Relaxed structures: Ba2Sr6Ca

Films of Ba2Sr6Ca were cut with (001), (100) or (110) faces. Each has the bulk's composition, and bare surfaces. Indices refer to the conventional cell of the ordered crystal (C2/m). The in-plane lattice was held at the bulk's, and all atoms relaxed.

The (001) surface of Ba2Sr6Ca (C2/m), 11.9 Å film, relaxed in r2SCAN:
9
Lattice="6.168 0 0 -3.084 6.7283 0 0 0 23.5686" pbc="T T F"
Ba 0 6.715 6.29
Sr 0 2.555 8.009
Sr 3.084 5.142 9.126
Sr 3.084 1.116 10.496
Ca 0 3.921 11.784
Sr 3.084 6.727 13.073
Sr 3.084 2.701 14.443
Sr 0 5.288 15.56
Ba 0 1.128 17.279

The (001) surface of Ba2Sr6Ca (C2/m), 11.9 Å film, relaxed in PBEsol:
9
Lattice="5.9531 0 0 -2.9765 6.6059 0 0 0 23.5686" pbc="T T F"
Ba 0 6.537 6.437
Sr 0 2.479 8.087
Sr 2.977 5.04 9.195
Sr 2.977 1.098 10.53
Ca 0 3.85 11.784
Sr 2.977 6.602 13.039
Sr 2.977 2.66 14.373
Sr 0 5.221 15.482
Ba 0 1.163 17.131

The (100) surface of Ba2Sr6Ca (C2/m), 12.6 Å film, relaxed in r2SCAN:
18
Lattice="12.8911 0 0 0 6.168 0 0 0 23.5982" pbc="T T F"
Ba 8.503 0 6.274
Sr 0.006 0 6.523
Sr 4.135 0 6.62
Sr 10.752 3.084 8.537
Ca 2.078 3.084 8.642
Sr 6.267 3.084 8.617
Sr 0.007 0 10.624
Sr 4.147 0 10.743
Ba 8.477 0 10.65
Sr 2.091 3.084 12.855
Ba 10.652 3.084 12.948
Sr 6.231 3.084 12.974
Ca 4.16 0 14.956
Sr 12.863 0 14.981
Sr 8.377 0 15.062
Sr 2.103 3.084 16.978
Sr 6.233 3.084 17.075
Ba 10.626 3.084 17.324

The (100) surface of Ba2Sr6Ca (C2/m), 12.6 Å film, relaxed in PBEsol:
18
Lattice="12.5545 0 0 0 5.9531 0 0 0 23.5982" pbc="T T F"
Ba 8.276 0 6.421
Sr 12.539 0 6.644
Sr 4.03 0 6.709
Ca 2.015 2.977 8.724
Sr 6.113 2.977 8.693
Sr 10.443 2.977 8.652
Ba 8.255 0 10.677
Sr 12.539 0 10.669
Sr 4.04 0 10.751
Sr 2.035 2.977 12.847
Sr 6.091 2.977 12.929
Ba 10.374 2.977 12.921
Ca 4.06 0 14.874
Sr 8.186 0 14.946
Sr 12.517 0 14.905
Sr 2.046 2.977 16.889
Sr 6.091 2.977 16.954
Ba 10.353 2.977 17.178

The (110) surface of Ba2Sr6Ca (C2/m), 10.8 Å film, relaxed in r2SCAN:
18
Lattice="12.8911 0.1529 0 -1.9947 7.1278 0 0 0 22.0778" pbc="T T F"
Ba 4.541 6.291 6.351
Sr 8.895 6.783 6.505
Sr 0.165 6.211 6.592
Sr 8.655 2.844 8.118
Sr 4.22 2.437 8.317
Ca 0.07 2.539 8.412
Ba 6.576 5.995 10.086
Sr 10.913 6.065 10.076
Sr 2.229 5.728 10.176
Sr 10.756 2.289 11.902
Sr 2.071 1.951 12.002
Ba 6.409 2.022 11.992
Ca 0.024 5.324 13.666
Sr 8.764 5.58 13.761
Sr 4.329 5.172 13.96
Sr -0.072 1.652 15.486
Sr 4.089 1.234 15.573
Ba 8.443 1.726 15.727

The (110) surface of Ba2Sr6Ca (C2/m), 10.8 Å film, relaxed in PBEsol:
18
Lattice="12.5545 -0.0035 0 -2.027 6.9562 0 0 0 22.0778" pbc="T T F"
Ba 4.266 6.102 6.463
Sr 8.499 6.473 6.617
Sr 0.017 6.077 6.687
Sr 8.389 2.643 8.24
Sr 4.098 2.362 8.4
Ca 0.029 2.481 8.489
Ba 6.304 5.75 10.098
Sr 10.528 5.768 10.104
Sr 2.085 5.581 10.17
Sr 10.467 2.063 11.908
Sr 2.025 1.876 11.973
Ba 6.248 1.893 11.98
Ca -0.031 5.166 13.589
Sr 8.455 5.281 13.678
Sr 4.164 5.001 13.838
Sr -0.019 1.57 15.39
Sr 4.053 1.171 15.461
Ba 8.286 1.542 15.615
